Relaxed structures: Hf2SSe2Te

Biaxial strain was applied to a sheet of Hf2SSe2Te in its plane. Positive strain is tensile. Only the atoms relaxed in the strained cells.

A sheet of Hf2SSe2Te, relaxed in PBEsol (VASP):
6
Lattice="3.7085 0 0 0 6.4353 0 0 0 16.4756" pbc="T T F"
Se 0 4.27 6.533
Se 1.854 1.094 6.571
Hf 1.854 3.26 8.099
Hf 0 6.393 8.122
S 1.854 5.372 9.484
Te 0 2.136 9.995

A sheet of Hf2SSe2Te, -1.6% biaxial strain in its plane, relaxed in PBEsol (VASP):
6
Lattice="3.6493 0 0 0 6.3324 0 0 0 16.4756" pbc="T T F"
Se 1.825 1.076 6.542
Se 0 4.205 6.505
Hf 1.825 3.203 8.098
Hf 0 6.289 8.12
S 1.825 5.287 9.512
Te 0 2.103 10.026

A sheet of Hf2SSe2Te, -0.8% biaxial strain in its plane, relaxed in PBEsol (VASP):
6
Lattice="3.679 0 0 0 6.3839 0 0 0 16.4756" pbc="T T F"
Se 0 4.237 6.519
Se 1.84 1.085 6.556
Hf 1.84 3.231 8.099
Hf 0 6.34 8.121
S 1.84 5.33 9.498
Te 0 2.12 10.01

A sheet of Hf2SSe2Te, +0.8% biaxial strain in its plane, relaxed in PBEsol (VASP):
6
Lattice="3.7383 0 0 0 6.4869 0 0 0 16.4756" pbc="T T F"
Se 0 4.302 6.547
Se 1.869 1.103 6.585
Hf 1.869 3.287 8.1
Hf 0 6.443 8.121
S 1.869 5.415 9.47
Te 0 2.152 9.98

A sheet of Hf2SSe2Te, +1.6% biaxial strain in its plane, relaxed in PBEsol (VASP):
6
Lattice="3.768 0 0 0 6.5384 0 0 0 16.4756" pbc="T T F"
Se 1.884 1.113 6.6
Se 0 4.335 6.56
Hf 1.884 3.315 8.101
Hf 0 6.494 8.121
S 1.884 5.459 9.456
Te 0 2.169 9.966
